Relaxed structures: Cd2SnO4

The outermost plane of Cd on both faces of a (010) film of Cd2SnO4 was replaced by Mg, Zn or Ge. The film has 14 atoms in its cell. They relaxed, at the in-plane lattice that an earlier step gave it.

A (010) film of Cd2SnO4, about 10 Å thick, relaxed in PBEsol (GPAW) (doubtful):
14
Lattice="3.1953 0 0 0 5.5651 0 0 0 21.8193" pbc="T T F"
O 0 3.868 6.615
Cd 1.598 5.224 6.919
O 1.598 1.573 7.756
Sn 0 2.776 8.331
O 1.598 3.981 9.048
O 0 1.826 10.173
Cd 1.598 0.231 10.341
Cd 1.598 3.013 11.479
O 0 4.608 11.646
O 1.598 1.199 12.771
Sn 0 5.559 13.489
O 1.598 4.355 14.063
Cd 1.598 2.441 14.9
O 0 1.085 15.205

A (010) film of Cd2SnO4, about 10 Å thick, with Mg for the outermost Cd, relaxed in PBEsol (GPAW):
14
Lattice="3.1953 0 0 0 5.5651 0 0 0 21.5905" pbc="T T F"
O 0 4.151 6.713
Mg 1.598 5.138 7.112
O 1.598 1.515 7.566
Sn 0 2.737 8.165
O 1.598 3.963 8.943
O 0 1.78 10.012
Cd 1.598 0.194 10.3
Cd 1.598 2.977 11.291
O 0 4.563 11.578
O 1.598 1.18 12.647
Sn 0 5.52 13.425
O 1.598 4.297 14.025
Mg 1.598 2.355 14.478
O 0 1.369 14.878

A (010) film of Cd2SnO4, about 10 Å thick, with Zn for the outermost Cd, relaxed in PBEsol (GPAW) (doubtful):
14
Lattice="3.1953 0 0 0 5.5651 0 0 0 21.5905" pbc="T T F"
O 0 4.256 6.777
Zn 1.598 5.249 7.098
O 1.598 1.589 7.452
Sn 0 2.738 8.171
O 1.598 3.863 9.015
O 0 1.671 9.961
Cd 1.598 0.111 10.307
Cd 1.598 2.894 11.284
O 0 4.454 11.63
O 1.598 1.081 12.575
Sn 0 5.521 13.419
O 1.598 4.372 14.139
Zn 1.598 2.467 14.492
O 0 1.473 14.813

A (010) film of Cd2SnO4, about 10 Å thick, with Ge for the outermost Cd, relaxed in PBEsol (GPAW) (doubtful):
14
Lattice="3.1953 0 0 0 5.5651 0 0 0 21.5905" pbc="T T F"
O 0 3.631 6.455
Ge 1.598 4.829 6.527
O 1.598 1.487 8.043
Sn 0 2.75 8.319
O 1.598 4.202 8.48
Cd 1.598 0.375 10.012
O 0 2.204 10.294
O 0 4.986 11.297
Cd 1.598 3.158 11.578
O 1.598 1.42 13.111
Sn 0 5.533 13.271
O 1.598 4.269 13.548
O 0 0.848 15.135
Ge 1.598 2.047 15.064
